Crystal record: BaBiSe3 (P-1)

This crystal was derived from BaBiO3 (P-1) by replacing O by Se.

We optimised the atoms and lattice with plane-wave PBEsol in VASP, keeping the symmetry. We then ran the hybrid HSE06 (VASP) on the result. For comparison we relaxed it with the machine-learned potential MACE-MPA-0.

Computing times, on virtual CPUs of a shared Intel Xeon server
Method | k-points | One run
PBEsol (VASP) | 6×6×6 | 2.8 min on 16 CPUs
r2SCAN (VASP) | 6×6×6 | 11 min on 12 CPUs
HSE06 (VASP) | 6×6×6 | 6.9 h on 16 CPUs
MACE-MPA-0 | n/a | under 1 s on 1 CPU
One run is the wall time to compute the 10-atom cell from scratch, at fixed geometry with those k-points, plus any analysis of its bands, orbitals and charges, which differs between methods. HSE06 (VASP) takes its exact exchange from every second k-point along each axis.

An atom moved by 0.9 Å as the cell relaxed, so its bonds may not be those that it was built with. The cell's proportions changed by 38% as it relaxed. A machine-learned potential finds that this structure, once disturbed, distorts and gains at least 60 meV per atom. Spin-orbit coupling is left out of the properties listed below, though the crystal holds Bi. A review of the runs doubts the band gap from HSE06 (VASP), as the k-points may have missed a band edge, or a crossing of bands.

The crystal is triclinic, P-1 (No. 2), with a = 6.523 Å, b = 7.425 Å, c = 7.619 Å, α = 97.0°, β = 110.4°, γ = 110.0°. Its sites are Se 2i (0.071, 0.319, 0.820), 2i (0.245, 0.313, 0.361), 2i (0.522, 0.178, 0.230); Ba 2i (0.444, 0.703, 0.198); Bi 1a (0, 0, 0), 1g (0, 1/2, 1/2). Ba has 7 Se at 3.26 to 3.54 Å; Bi has 6 Se at 2.82 to 2.98 Å.

Property | PBEsol | HSE06 | MACE-MPA-0
Band gap (eV) | 0.00 | 0.35 | n/a
Formation energy (eV/atom) | −0.901 | n/a | −0.898
Volume per atom (Å³) | 31.27 | n/a | 32.88
Bulk modulus (GPa) | n/a | n/a | 39

It has no band gap in PBEsol.

At 0 K, MACE-MPA-0 finds it unstable, with imaginary vibration at the zone centre (down to 118i cm⁻¹).